Relaxed structures: Nb6VPt

One point defect at a time was put into Nb6VPt: V-on-Nb antisite (next to 12 Nb, 1 Pt and 1 V); Pt vacancy. The perfect cell has 32 atoms. Its lattice was held, and the atoms relaxed.

Nb6VPt (I4/mmm), relaxed in r2SCAN+SOC:
{"group": "I4/mmm", "cell": {"a": 4.595, "c": 12.924}, "sites": [["Nb", "4e", 0, 0, 0.2455], ["Nb", "8g", 0, 0.5, 0.1236], ["Pt", "2b", 0, 0, 0.5], ["V", "2a", 0, 0, 0]]}

A neutral V-on-Nb antisite (next to 12 Nb, 1 Pt and 1 V) in Nb6VPt (I4/mmm), 32-atom cell, relaxed in r2SCAN:
{"group": "I4mm", "cell": {"a": 6.5, "c": 25.844}, "sites": [["Nb", "2a", 0, 0, 0.1228], ["Nb", "2a", 0, 0, 0.6222], ["Nb", "2a", 0, 0, 0.8775], ["Nb", "4b", 0, 0.5, 0.1274], ["Nb", "4b", 0, 0.5, 0.3729], ["Nb", "8c", 0.247, 0.247, 0.4372], ["Nb", "8c", 0.2476, 0.2476, 0.3128], ["Nb", "8c", 0.2494, 0.2494, 0.6885], ["Nb", "8c", 0.2496, 0.2496, 0.0614], ["Pt", "2a", 0, 0, 0.2503], ["Pt", "2a", 0, 0, 0.7509], ["Pt", "4b", 0, 0.5, 0.4995], ["V", "2a", 0, 0, 0.378], ["V", "2a", 0, 0, 0.4987], ["V", "2a", 0, 0, 0.9998], ["V", "4b", 0, 0.5, 0.2503]]}

A neutral V-on-Nb antisite (next to 12 Nb, 1 Pt and 1 V) in Nb6VPt (I4/mmm), 32-atom cell, relaxed in PBEsol:
{"group": "I4mm", "cell": {"a": 6.451, "c": 25.601}, "sites": [["Nb", "2a", 0, 0, 0.1228], ["Nb", "2a", 0, 0, 0.6223], ["Nb", "2a", 0, 0, 0.8774], ["Nb", "4b", 0, 0.5, 0.1273], ["Nb", "4b", 0, 0.5, 0.373], ["Nb", "8c", 0.2471, 0.2471, 0.4372], ["Nb", "8c", 0.2476, 0.2476, 0.3128], ["Nb", "8c", 0.2494, 0.2494, 0.6885], ["Nb", "8c", 0.2497, 0.2497, 0.0615], ["Pt", "2a", 0, 0, 0.2503], ["Pt", "2a", 0, 0, 0.751], ["Pt", "4b", 0, 0.5, 0.4995], ["V", "2a", 0, 0, 0.378], ["V", "2a", 0, 0, 0.4987], ["V", "2a", 0, 0, 0.9998], ["V", "4b", 0, 0.5, 0.2503]]}

A neutral V-on-Nb antisite (next to 12 Nb, 1 Pt and 1 V) in Nb6VPt (I4/mmm), 32-atom cell, relaxed in r2SCAN+SOC:
{"group": "I4mm", "cell": {"a": 6.498, "c": 25.848}, "sites": [["Nb", "2a", 0, 0, 0.1228], ["Nb", "2a", 0, 0, 0.6223], ["Nb", "2a", 0, 0, 0.8774], ["Nb", "4b", 0, 0.5, 0.1273], ["Nb", "4b", 0, 0.5, 0.373], ["Nb", "8c", 0.247, 0.247, 0.4372], ["Nb", "8c", 0.2476, 0.2476, 0.3127], ["Nb", "8c", 0.2494, 0.2494, 0.6885], ["Nb", "8c", 0.2496, 0.2496, 0.0614], ["Pt", "2a", 0, 0, 0.2503], ["Pt", "2a", 0, 0, 0.7509], ["Pt", "4b", 0, 0.5, 0.4995], ["V", "2a", 0, 0, 0.3779], ["V", "2a", 0, 0, 0.4987], ["V", "2a", 0, 0, 0.9998], ["V", "4b", 0, 0.5, 0.2503]]}

A neutral Pt vacancy in Nb6VPt (I4/mmm), 32-atom cell, relaxed in r2SCAN:
{"group": "I4/mmm", "cell": {"a": 6.5, "c": 25.844}, "sites": [["Nb", "4e", 0, 0, 0.1295], ["Nb", "4e", 0, 0, 0.3744], ["Nb", "8g", 0, 0.5, 0.121], ["Nb", "16m", 0.2425, 0.2425, 0.0597], ["Nb", "16m", 0.2483, 0.2483, 0.3123], ["Pt", "2b", 0, 0, 0.5], ["Pt", "4d", 0, 0.5, 0.25], ["V", "4c", 0, 0.5, 0], ["V", "4e", 0, 0, 0.2505]]}

A neutral Pt vacancy in Nb6VPt (I4/mmm), 32-atom cell, relaxed in PBEsol:
{"group": "I4/mmm", "cell": {"a": 6.451, "c": 25.601}, "sites": [["Nb", "4e", 0, 0, 0.1292], ["Nb", "4e", 0, 0, 0.3749], ["Nb", "8g", 0, 0.5, 0.1212], ["Nb", "16m", 0.2429, 0.2429, 0.0598], ["Nb", "16m", 0.2484, 0.2484, 0.3123], ["Pt", "2b", 0, 0, 0.5], ["Pt", "4d", 0, 0.5, 0.25], ["V", "4c", 0, 0.5, 0], ["V", "4e", 0, 0, 0.2505]]}

A neutral Pt vacancy in Nb6VPt (I4/mmm), 32-atom cell, relaxed in r2SCAN+SOC:
{"group": "I4/mmm", "cell": {"a": 6.498, "c": 25.848}, "sites": [["Nb", "4e", 0, 0, 0.1295], ["Nb", "4e", 0, 0, 0.3744], ["Nb", "8g", 0, 0.5, 0.1211], ["Nb", "16m", 0.2426, 0.2426, 0.0597], ["Nb", "16m", 0.2483, 0.2483, 0.3122], ["Pt", "2b", 0, 0, 0.5], ["Pt", "4d", 0, 0.5, 0.25], ["V", "4c", 0, 0.5, 0], ["V", "4e", 0, 0, 0.2505]]}
